Computed properties of Fe2CoNi5 (P2/m)

This crystal was built from Co3Ni5 (P2/m) by replacing 66.7% of the Co by Fe in an ordered pattern.

r2SCAN: meta-GGA DFT (our DFT code), gave the structure
PBEsol: plane-wave DFT (our DFT code), relaxed for itself
PET-OMat-S: machine-learned potential, relaxed for itself

Computing times, on virtual CPUs of a shared AMD EPYC server
Method | k-points | One run
r2SCAN (our DFT code) | 8×10×7 | 2 min on 2 CPUs
PBEsol (our DFT code) | 8×10×7 | 3 min on 1 CPU
mBEEF (VASP) | 8×10×7 | not given
PET-OMat-S | n/a | under 1 s on 1 CPU
PBEsol+DMFT (w2dynamics) | 10×8×8 | not given
One run is the wall time to compute the 8-atom cell from scratch, at fixed geometry with those k-points, plus any analysis of its bands, orbitals and charges, which differs between methods. DMFT's k-points and times are for primitive cells, which can have fewer atoms, and one run covers its bands and all the iterations of its loop.

r2SCAN tends to overstate a metal's moments. Bulk Fe2CoNi5 was computed with parallel spins. At its relaxed geometry under PBEsol, one antiparallel start ends about 35 meV per magnetic atom higher, and no other order was tried.

Method | Formation energy (eV/atom) | Spin moment per atom (μB) | Volume per atom (Å³) | Bulk modulus (GPa)
r2SCAN | −0.091 | 1.39 | 10.87 | n/a
PBEsol | −0.052 | 1.26 | 10.59 | 226
PET-OMat-S | −0.058 | n/a | 11.01 | 184

It has no band gap in r2SCAN. Dynamical mean-field theory (PBEsol+DMFT in w2dynamics; U = 7.3 eV and J = 0.88 eV on Co d; U = 6.6 eV and J = 0.82 eV on Fe d; U = 8.5 eV and J = 0.93 eV on Ni d) describes the paramagnet at 600 K. Such results depend on U and J. The paramagnet is a bad metal, in which d electrons of Fe scatter too strongly to form quasiparticles, so it has no mass enhancement. It has unscreened d moments of up to 2.4 μB.

At 0 K, r2SCAN finds no imaginary vibration at the zone centre. Its r2SCAN energy of mixing from Co3Ni5 and Fe3Ni5 in the P2/m structure is −38 meV/atom.

The crystal is monoclinic (P2/m). Its primitive cell in JSON:
{"lattice_angstrom": [[4.9854, 0.0, 0.0056], [0.0, 3.4848, 0.0], [-2.4328, 0.0, 5.0023]], "species": ["Co", "Fe", "Fe", "Ni", "Ni", "Ni", "Ni", "Ni"], "fractional": [[0.0, 0.0, 0.0], [0.127, 0.5, 0.7593], [0.873, 0.5, 0.2407], [0.5, 0.0, 0.0], [0.2526, 0.0, 0.5001], [0.7474, 0.0, 0.4999], [0.3782, 0.5, 0.2511], [0.6218, 0.5, 0.7489]]}